WMo4As4P (Cm)

This crystal was built from WMo4P5 (Cm; itself made from MoP by substitution) by replacing 80% of the P by As in an ordered pattern.

We optimised the atoms and lattice with plane-wave PBE in GPAW, keeping the symmetry. We then ran r2SCAN (VASP) on the result. For comparison we relaxed it with the machine-learned potential SevenNet-0.

Computing times, on virtual CPUs of a shared server
Method | k-points | One run
PBE (GPAW) | 9×5×9 | 2.9 min on 8 CPUs
r2SCAN (VASP) | 9×5×9 | not given
SevenNet-0 | n/a | under 1 s on 1 CPU
One run is the wall time to compute the 10-atom cell from scratch, at fixed geometry with those k-points, plus any analysis of its bands, orbitals and charges, which differs between methods.

The density of states is a broadened average over interpolated bands, and can be 20% or more from the value at the Fermi level itself. The formation energy's elemental references include orthorhombic P.

Formation energy (eV/atom): PBE gives −0.245, SevenNet-0 gives −0.273
Volume per atom (Å³): PBE gives 16.02, SevenNet-0 gives 16.33
Bulk modulus (GPa): SevenNet-0 gives 154
Density of states within 0.4 eV of E_F (states/eV per atom): PBE gives 0.49, r2SCAN gives 0.44

It has no band gap in PBE, and the states at the Fermi level are mainly Mo d.

At 0 K, SevenNet-0 finds it unstable, with imaginary vibration in a supercell of 80 atoms (down to 53i cm⁻¹). Its PBE energy of mixing from WMo4P5 and WMo4As5 in the Cm structure is +10 meV/atom.

The crystal is monoclinic, Cm (No. 8), with a = 14.515 Å, b = 3.330 Å, c = 6.670 Å, β = 96.5°. Its sites are P 2a (0.1660, 0, 0.166); As 2a (0.7653, 0, 0.569), 2a (0.3688, 0, 0.971), 2a (0.9644, 0, 0.365), 2a (0.5686, 0, 0.762); Mo 2a (0.0038, 0, 0.003), 2a (0.6010, 0, 0.387), 2a (0.2007, 0, 0.811), 2a (0.7945, 0, 0.198); W 2a (0.4001, 0, 0.602).